Computed properties of Ni7Pd2 (P-62m)

This crystal was derived from Ni7Cu2 (P-62m) by replacing Cu by Pd.

Structure relaxed by PBEsol in a DFT program. Relaxed separately: the machine-learned potential MACE-MPA-0 and r2SCAN.

Computing times, on virtual CPUs of a shared AMD EPYC server
Method | k-points | One run
PBEsol | 5×5×12 | 75 s on 1 CPU
r2SCAN | 5×5×12 | 68 s on 1 CPU
HSE06 | 5×5×11 | 1.8 min on 12 CPUs
MACE-MPA-0 | n/a | 2.3 s on 1 CPU
One run is the wall time to compute the 9-atom cell from scratch, at fixed geometry with those k-points, plus any analysis of its bands, orbitals and charges, which differs between methods.

Bulk Ni7Pd2 was computed with parallel spins. At its relaxed geometry under PBEsol, one antiparallel start ends about 25 meV per magnetic atom higher, and no other order was tried.

Method | Formation energy (eV/atom) | Spin moment per atom (μB) | Volume per atom (Å³) | Bulk modulus (GPa)
PBEsol | 0.133 | 0.60 | 11.63 | 210
MACE-MPA-0 | 0.114 | n/a | 12.14 | 182
r2SCAN | 0.132 | 0.67 | 11.84 | n/a

It has no band gap in PBEsol, and the states at the Fermi level are mainly Ni d.

At 0 K, PBEsol finds no imaginary vibration at the zone centre, though r2SCAN finds it unstable, with imaginary vibration at the zone centre (down to 473i cm⁻¹). In PBEsol it is unstable against its elements.

The crystal is hexagonal (P-62m). Its primitive cell in JSON:
{"lattice_angstrom": [[6.923, 0.0, 0.0], [-3.4615, 5.9955, 0.0], [0.0, 0.0, 2.5216]], "species": ["Ni", "Ni", "Ni", "Ni", "Ni", "Ni", "Ni", "Pd", "Pd"], "fractional": [[0.0, 0.0, 0.0], [0.3471, 0.0, 0.0], [0.6529, 0.6529, 0.0], [0.0, 0.3471, 0.0], [0.7082, 0.0, 0.5], [0.2918, 0.2918, 0.5], [0.0, 0.7082, 0.5], [0.3333, 0.6667, 0.5], [0.6667, 0.3333, 0.5]]}